Relaxed structures: Sr2SSe

In Sr2SSe, every Sr atom was replaced by Ca or Ba. Each began in the structure of Sr2SSe, and the atoms and the lattice relaxed within its symmetry.

Ca2SSe (P4/mmm), relaxed in SCAN (GPAW):
{"group": "P4/mmm", "cell": {"a": 4.113, "c": 5.814}, "sites": [["Ca", "1a", 0, 0, 0], ["Ca", "1d", 0.5, 0.5, 0.5], ["S", "1c", 0.5, 0.5, 0], ["Se", "1b", 0, 0, 0.5]]}

Ba2SSe (P4/mmm), relaxed in SCAN (GPAW):
{"group": "P4/mmm", "cell": {"a": 4.629, "c": 6.548}, "sites": [["Ba", "1a", 0, 0, 0], ["Ba", "1d", 0.5, 0.5, 0.5], ["S", "1c", 0.5, 0.5, 0], ["Se", "1b", 0, 0, 0.5]]}

Ca2SSe (P4/mmm), held on the lattice of Sr2SSe, relaxed in r2SCAN (VASP):
{"group": "P4/mmm", "cell": {"a": 4.361, "c": 6.168}, "sites": [["Ca", "1a", 0, 0, 0], ["Ca", "1d", 0.5, 0.5, 0.5], ["S", "1c", 0.5, 0.5, 0], ["Se", "1b", 0, 0, 0.5]]}

Ca2SSe (P4/mmm), held on the lattice of Sr2SSe, relaxed in PBEsol (Quantum ESPRESSO):
{"group": "P4/mmm", "cell": {"a": 4.303, "c": 6.086}, "sites": [["Ca", "1a", 0, 0, 0], ["Ca", "1d", 0.5, 0.5, 0.5], ["S", "1c", 0.5, 0.5, 0], ["Se", "1b", 0, 0, 0.5]]}

Ca2SSe (P4/mmm), held on the lattice of Sr2SSe, relaxed in LDA (GPAW):
{"group": "P4/mmm", "cell": {"a": 4.26, "c": 6.025}, "sites": [["Ca", "1a", 0, 0, 0], ["Ca", "1d", 0.5, 0.5, 0.5], ["S", "1c", 0.5, 0.5, 0], ["Se", "1b", 0, 0, 0.5]]}

Ca2SSe (P4/mmm), held on the lattice of Sr2SSe, relaxed in SCAN (GPAW):
{"group": "P4/mmm", "cell": {"a": 4.352, "c": 6.155}, "sites": [["Ca", "1a", 0, 0, 0], ["Ca", "1d", 0.5, 0.5, 0.5], ["S", "1c", 0.5, 0.5, 0], ["Se", "1b", 0, 0, 0.5]]}
